Crystal record: Ca2LiPt4Ge3 (P-4m2)

Ca2LiPt4Ge3 was modelled from Ca2MgPt4Ge3 (P-4m2) by replacing Mg by Li.

The geometry is from r2SCAN (our DFT code, 500 eV cutoff) under symmetry constraints. Values from PBEsol (our DFT code) and the machine-learned potential MACE-MPA-0 follow a separate relaxation.

Computing times, on virtual CPUs of a shared Intel Xeon server
Method | k-points | One run
r2SCAN (our DFT code) | 7×7×3 | 96 s on 1 CPU
PBEsol (our DFT code) | 7×7×3 | 42 s on 1 CPU
MS-B86bl (VASP) | 7×7×3 | not given
MACE-MPA-0 | n/a | under 1 s on 1 CPU
One run is the wall time to compute the 10-atom cell from scratch, at fixed geometry with those k-points, plus any analysis of its bands, orbitals and charges, which differs between methods.

The density of states is a broadened average over interpolated bands, and can be 20% or more from the value at the Fermi level itself.

{"space_group": "P-4m2 (No. 115)", "abc_angstrom": [4.175, 4.175, 10.499], "angles": [90, 90, 90], "sites": [["Li", "1a", 0, 0, 0], ["Ca", "2g", 0, 0.5, 0.2456], ["Ge", "1b", 0.5, 0.5, 0], ["Ge", "2g", 0.5, 0, 0.3651], ["Pt", "1c", 0.5, 0.5, 0.5], ["Pt", "1d", 0, 0, 0.5], ["Pt", "2g", 0.5, 0, 0.1346]]}

Property | Method and value
Formation energy (eV/atom) | r2SCAN gives −0.874, PBEsol gives −0.813, MACE-MPA-0 gives −0.824
Volume per atom (Å³) | r2SCAN gives 18.30, PBEsol gives 17.99, MACE-MPA-0 gives 18.76
Bulk modulus (GPa) | MACE-MPA-0 gives 89
Density of states at E_F (states/eV per atom) | r2SCAN gives 0.50, PBEsol gives 0.54
Highest phonon at Γ (cm⁻¹) | PBEsol gives 397, MACE-MPA-0 gives 355

It has no band gap in r2SCAN.

At 0 K, r2SCAN finds it unstable against strain.